Relaxed structures: Be3ZnO4

One point defect at a time was put into strained Be3ZnO4: Zn-on-Be antisite (site 2 of 2); Zn vacancy. The perfect cell has 32 atoms. Its lattice was held, and the atoms relaxed.

Be3ZnO4 (I-42m), under +0.5% of biaxial strain in the (001) plane, relaxed in PBEsol (VASP):
{"group": "I-42m", "cell": {"a": 4.046, "c": 7.808}, "sites": [["Be", "2a", 0, 0, 0], ["Be", "4d", 0, 0.5, 0.25], ["O", "8i", 0.2205, 0.2205, 0.1372], ["Zn", "2b", 0, 0, 0.5]]}

A neutral Zn-on-Be antisite (site 2 of 2) in Be3ZnO4 (I-42m), under +0.5% of biaxial strain in the (001) plane, 32-atom cell, relaxed in PBEsol (VASP):
{"group": "I-4", "cell": {"a": 5.722, "c": 15.616}, "sites": [["Be", "2a", 0, 0, 0], ["Be", "2b", 0, 0, 0.5], ["Be", "2d", 0, 0.5, 0.75], ["Be", "4e", 0, 0, 0.2522], ["Be", "4f", 0, 0.5, 0.0031], ["Be", "8g", 0.2437, 0.2549, 0.6219], ["O", "8g", 0.029, 0.256, 0.5526], ["O", "8g", 0.0302, 0.2471, 0.0573], ["O", "8g", 0.0304, 0.7502, 0.8061], ["O", "8g", 0.0314, 0.7793, 0.3158], ["Zn", "2c", 0, 0.5, 0.25], ["Zn", "8g", 0.2427, 0.2536, 0.8775]]}

A neutral Zn vacancy in Be3ZnO4 (I-42m), under +0.5% of biaxial strain in the (001) plane, 32-atom cell, spin-polarized, relaxed in PBEsol (VASP):
{"group": "I-4m2", "cell": {"a": 5.722, "c": 15.616}, "sites": [["Be", "4e", 0, 0, 0.2511], ["Be", "4f", 0, 0.5, 0.006], ["Be", "16j", 0.2484, 0.25, 0.8753], ["O", "8i", 0, 0.2187, 0.8171], ["O", "8i", 0, 0.2202, 0.3199], ["O", "8i", 0, 0.2769, 0.07], ["O", "8i", 0, 0.3006, 0.5706], ["Zn", "2a", 0, 0, 0], ["Zn", "2c", 0, 0.5, 0.25], ["Zn", "2d", 0, 0.5, 0.75]]}
